Relaxed structures: NbS2Br2

In a sheet of NbS2Br2, one Br atom in 12 was replaced by Te or I. All runs used one cell of 30 atoms, in which the atoms and the in-plane lattice relaxed.

A sheet of NbS2Br2, relaxed in HSE06 (our DFT code):
30
Lattice="-0.0825 11.49 0 -9.8204 -5.6624 0 0 0 17.1204" pbc="T T F"
S -6.663 0.209 6.542
S -0.089 0.154 6.542
S -3.417 5.927 6.542
Br -7.548 -2.899 7.027
Br -3.53 -0.582 7.027
Br -4.302 2.819 7.027
Br -0.284 5.136 7.027
Br -6.859 5.191 7.027
Br -1.056 8.536 7.027
S -7.481 1.627 7.701
S -0.906 1.572 7.701
S -4.235 7.345 7.701
Nb -8.59 -4.953 8.56
Nb -7.805 -0.655 8.56
Nb -1.231 -0.71 8.56
Nb -5.344 0.765 8.56
Nb -4.559 5.063 8.56
Nb -2.098 6.482 8.56
S -5.668 -1.517 9.419
S -2.422 4.201 9.419
S -8.996 4.256 9.419
Br -8.846 -2.709 10.094
Br -3.044 0.637 10.094
Br -9.619 0.692 10.094
Br -5.6 3.009 10.094
Br -6.373 6.409 10.094
Br -2.354 8.726 10.094
S -6.485 -0.099 10.578
S -3.239 5.618 10.578
S -9.814 5.673 10.578

A sheet of NbS2Br2, relaxed in PBEsol (our DFT code):
30
Lattice="-0.0275 11.3209 0 -9.7566 -5.6257 0 0 0 17.1204" pbc="T T F"
S -6.604 0.18 6.541
S -0.09 0.156 6.541
S -3.361 5.828 6.541
Br -7.481 -2.901 7.029
Br -3.498 -0.604 7.029
Br -4.238 2.748 7.029
Br -0.255 5.045 7.029
Br -6.769 5.068 7.029
Br -0.995 8.397 7.029
S -7.425 1.604 7.71
S -0.911 1.581 7.71
S -4.182 7.253 7.71
Nb -8.521 -4.913 8.56
Nb -7.749 -0.689 8.56
Nb -1.235 -0.712 8.56
Nb -5.278 0.735 8.56
Nb -4.506 4.96 8.56
Nb -2.035 6.384 8.56
S -5.602 -1.557 9.41
S -8.873 4.115 9.41
S -2.359 4.091 9.41
Br -8.789 -2.702 10.091
Br -3.015 0.628 10.091
Br -9.529 0.651 10.091
Br -5.546 2.947 10.091
Br -6.286 6.3 10.091
Br -2.303 8.596 10.091
S -6.423 -0.133 10.579
S -9.694 5.539 10.579
S -3.18 5.516 10.579

Te substituting for Br in a sheet of NbS2Br2, 1 in 12, spin-polarized, relaxed in HSE06 (our DFT code):
30
Lattice="-0.0557 11.5347 0 -9.841 -5.7078 0 0 0 17.1204" pbc="T T F"
S -6.659 0.201 6.538
S -0.11 0.171 6.537
S -3.407 5.943 6.527
Br -3.541 -0.586 7.026
Br -4.272 2.82 7.021
Br -6.821 5.2 7.004
Br -0.266 5.174 7.015
Br -1.073 8.566 6.991
Br -7.566 -2.929 7.075
S -7.472 1.632 7.688
S -0.902 1.564 7.747
S -4.234 7.352 7.689
Nb -4.541 5.067 8.541
Nb -2.088 6.509 8.542
Nb -7.815 -0.654 8.569
Nb -5.337 0.767 8.552
Nb -8.661 6.484 8.563
Nb -1.295 10.798 8.551
S -5.67 -1.5 9.448
S -9.002 4.18 9.366
S -2.388 4.221 9.401
Br -3.038 0.623 10.101
Br -9.648 0.713 10.086
Br -5.577 3.025 10.076
Br -6.376 6.414 10.109
Br -2.362 8.749 10.073
Te -8.892 -2.722 10.259
S -6.481 -0.055 10.582
S -9.788 5.581 10.567
S -3.221 5.63 10.561

Te substituting for Br in a sheet of NbS2Br2, 1 in 12, spin-polarized, relaxed in PBEsol (our DFT code):
30
Lattice="0.0003 11.3628 0 -9.7716 -5.6702 0 0 0 17.1204" pbc="T T F"
S -6.6 0.167 6.549
S -0.109 0.157 6.524
S -3.342 5.841 6.531
Br -3.509 -0.612 7.027
Br -4.195 2.74 7.038
Br -6.718 5.073 7.001
Br -0.237 5.089 7.012
Br -1.009 8.425 6.996
Br -7.498 -2.933 7.074
S -7.419 1.6 7.717
S -0.899 1.567 7.742
S -4.179 7.255 7.701
Nb -4.482 4.962 8.548
Nb -2.021 6.413 8.548
Nb -1.24 10.627 8.549
Nb -7.774 -0.705 8.578
Nb -5.265 0.738 8.558
Nb -8.528 6.353 8.552
S -5.6 -1.543 9.427
S -8.871 4.04 9.359
S -2.304 4.116 9.396
Br -3.004 0.624 10.09
Br -9.552 0.687 10.091
Br -5.519 2.959 10.081
Br -6.275 6.305 10.103
Br -2.312 8.625 10.073
Te -8.886 -2.706 10.225
S -6.414 -0.101 10.584
S -9.654 5.467 10.56
S -3.155 5.523 10.568

Te substituting for Br in a sheet of NbS2Br2, 1 in 12, spin-polarized, relaxed in r2SCAN (our DFT code):
30
Lattice="-0.0387 11.5581 0 -9.8875 -5.7341 0 0 0 17.1204" pbc="T T F"
S -6.693 0.197 6.531
S -0.109 0.174 6.521
S -3.416 5.96 6.516
Br -3.557 -0.607 7.014
Br -4.272 2.811 7.013
Br -6.839 5.187 6.995
Br -0.26 5.172 7.004
Br -1.051 8.576 6.98
Br -7.587 -2.954 7.062
S -7.507 1.628 7.693
S -0.91 1.572 7.733
S -4.245 7.371 7.687
Nb -4.554 5.07 8.542
Nb -2.083 6.522 8.544
Nb -1.284 10.817 8.549
Nb -7.856 -0.68 8.576
Nb -5.352 0.762 8.552
Nb -8.684 6.491 8.563
S -5.684 -1.522 9.447
S -9.022 4.169 9.369
S -2.383 4.218 9.403
Br -3.045 0.639 10.107
Br -9.684 0.722 10.099
Br -5.607 3.028 10.088
Br -6.386 6.432 10.121
Br -2.371 8.772 10.084
Te -8.962 -2.729 10.264
S -6.495 -0.077 10.594
S -9.813 5.573 10.578
S -3.219 5.626 10.575

Te substituting for Br in a sheet of NbS2Br2, 1 in 12, spin-polarized, relaxed in sX-LDA (VASP):
30
Lattice="0.021 11.2796 0 -9.7103 -5.6464 0 0 0 17.1204" pbc="T T F"
S -0.115 0.177 6.547
S -3.318 5.805 6.543
S -6.555 0.17 6.556
Br -3.484 -0.623 7.04
Br -4.159 2.713 7.04
Br -6.665 5.021 7.013
Br -0.223 5.035 7.029
Br -0.98 8.354 7.004
Br -7.438 -2.928 7.095
S -7.359 1.582 7.696
S -0.901 1.553 7.742
S -4.137 7.195 7.694
Nb -4.437 4.921 8.543
Nb -2.001 6.357 8.543
Nb -1.209 10.546 8.548
Nb -7.695 -0.693 8.574
Nb -5.234 0.72 8.555
Nb -8.465 6.289 8.559
S -5.561 -1.537 9.444
S -8.795 3.991 9.353
S -2.288 4.079 9.397
Br -2.981 0.615 10.086
Br -9.48 0.664 10.074
Br -5.481 2.937 10.064
Br -6.225 6.257 10.093
Br -2.285 8.556 10.058
Te -8.802 -2.707 10.246
S -9.569 5.374 10.547
S -3.116 5.467 10.548
S -6.36 -0.112 10.571

I substituting for Br in a sheet of NbS2Br2, 1 in 12, relaxed in HSE06 (our DFT code):
30
Lattice="-0.0849 11.5819 0 -9.8297 -5.7061 0 0 0 17.1204" pbc="T T F"
S -0.086 0.146 6.54
S -6.661 0.205 6.549
S -3.42 5.971 6.516
Br -3.54 -0.58 7.027
Br -4.292 2.846 7.012
Br -6.859 5.244 7.002
Br -0.272 5.198 7.029
Br -1.093 8.604 6.986
Br -7.571 -2.91 7.114
S -0.894 1.549 7.724
S -7.469 1.653 7.678
S -4.249 7.387 7.67
Nb -4.559 5.105 8.534
Nb -2.109 6.544 8.535
Nb -1.321 10.839 8.545
Nb -7.811 -0.608 8.586
Nb -5.337 0.79 8.555
Nb -8.682 6.536 8.574
S -9.012 4.228 9.359
S -2.42 4.259 9.395
S -5.682 -1.477 9.454
Br -3.027 0.635 10.092
Br -9.638 0.77 10.078
Br -5.582 3.044 10.073
Br -6.374 6.424 10.081
Br -2.392 8.791 10.061
I -8.917 -2.728 10.328
S -6.477 -0.027 10.588
S -9.811 5.612 10.569
S -3.246 5.672 10.552

I substituting for Br in a sheet of NbS2Br2, 1 in 12, relaxed in PBEsol (our DFT code):
30
Lattice="-0.0327 11.4095 0 -9.7648 -5.665 0 0 0 17.1204" pbc="T T F"
S -0.088 0.147 6.535
S -3.362 5.868 6.515
S -6.603 0.177 6.55
Br -3.51 -0.603 7.032
Br -4.228 2.774 7.018
Br -6.769 5.123 7.001
Br -0.244 5.103 7.034
Br -1.033 8.462 6.989
Br -7.501 -2.909 7.116
S -7.414 1.633 7.69
S -0.897 1.557 7.732
S -4.195 7.293 7.676
Nb -4.507 5.001 8.534
Nb -2.047 6.444 8.536
Nb -1.273 10.665 8.543
Nb -7.756 -0.64 8.588
Nb -5.272 0.762 8.558
Nb -8.559 6.406 8.569
S -8.89 4.088 9.348
S -5.62 -1.516 9.449
S -2.36 4.148 9.389
Br -2.997 0.627 10.088
Br -9.551 0.731 10.078
Br -5.529 2.984 10.072
Br -6.288 6.32 10.076
Br -2.344 8.66 10.058
I -8.862 -2.72 10.319
S -6.418 -0.058 10.592
S -9.689 5.482 10.567
S -3.19 5.57 10.554

I substituting for Br in a sheet of NbS2Br2, 1 in 12, relaxed in r2SCAN (our DFT code):
30
Lattice="-0.0679 11.6054 0 -9.8767 -5.7325 0 0 0 17.1204" pbc="T T F"
S -6.692 0.202 6.538
S -0.091 0.157 6.528
S -3.43 5.987 6.502
Br -3.556 -0.6 7.018
Br -4.293 2.838 7
Br -6.879 5.232 6.99
Br -0.266 5.193 7.019
Br -1.072 8.614 6.973
Br -7.593 -2.933 7.106
S -0.901 1.561 7.723
S -7.502 1.654 7.674
S -4.259 7.407 7.664
Nb -4.573 5.108 8.532
Nb -2.105 6.555 8.533
Nb -1.312 10.858 8.544
Nb -7.845 -0.622 8.588
Nb -5.354 0.786 8.556
Nb -8.704 6.537 8.575
S -9.034 4.212 9.359
S -2.42 4.253 9.394
S -5.701 -1.498 9.46
Br -3.035 0.646 10.103
Br -9.674 0.772 10.088
Br -5.612 3.049 10.082
Br -6.387 6.442 10.091
Br -2.401 8.811 10.07
I -8.972 -2.743 10.351
S -6.497 -0.043 10.601
S -9.834 5.596 10.58
S -3.244 5.669 10.563
